Pt3Zn7 (Im-3m)

This crystal was built from Pt3In7 (Im-3m) by replacing In by Zn.

How was it computed?
VASP relaxed the cell in r2SCAN, with PBE PAW potentials (Zn, Pt), a 450 eV cutoff, Gaussian smearing of 0.1 eV. A copy was also relaxed with PBEsol (VASP) and the machine-learned potential PET-OMAD-S.

Computing times, on virtual CPUs of a shared server
Method | k-points | One run
r2SCAN (VASP) | 5×5×5 | 3 min on 12 CPUs
PBEsol (VASP) | 5×5×5 | 4.2 min on 1 CPU
PET-OMAD-S | n/a | under 1 s on 1 CPU
One run is the wall time to compute the 20-atom cell from scratch, at fixed geometry with those k-points, plus any analysis of its bands, orbitals and charges, which differs between methods.

The density of states is a broadened average over interpolated bands, and can be 20% or more from the value at the Fermi level itself.

Where are the atoms?
The crystal is cubic (Im-3m). Its primitive cell in POSCAR format:
Pt3Zn7
1.0
-4.3966 4.3966 4.3966
4.3966 -4.3966 4.3966
4.3966 4.3966 -4.3966
Zn Pt
14 6
Direct
0.75 0.5 0.25
0.5 0.75 0.25
0.5 0.25 0.75
0.75 0.25 0.5
0.25 0.75 0.5
0.25 0.5 0.75
0.3109 0 0
0.6891 0.6891 0.6891
0 0.3109 0
0.3109 0.3109 0.3109
0 0 0.6891
0 0.6891 0
0 0 0.3109
0.6891 0 0
0.6563 0 0.6563
0.3437 0.3437 0
0 0.6563 0.6563
0 0.3437 0.3437
0.3437 0 0.3437
0.6563 0.6563 0

What does the calculation predict?
Method | Formation energy (eV/atom) | Volume per atom (Å³) | Bulk modulus (GPa) | Density of states within 0.4 eV of E_F (states/eV per atom)
r2SCAN | −0.302 | 17.00 | n/a | 0.35
PBEsol | −0.222 | 16.68 | n/a | 0.36
PET-OMAD-S | −0.248 | 16.58 | 92 | n/a

It has no band gap in r2SCAN.

What is known of its stability?
At 0 K, PET-OMAD-S finds a vibration that is very soft or unstable.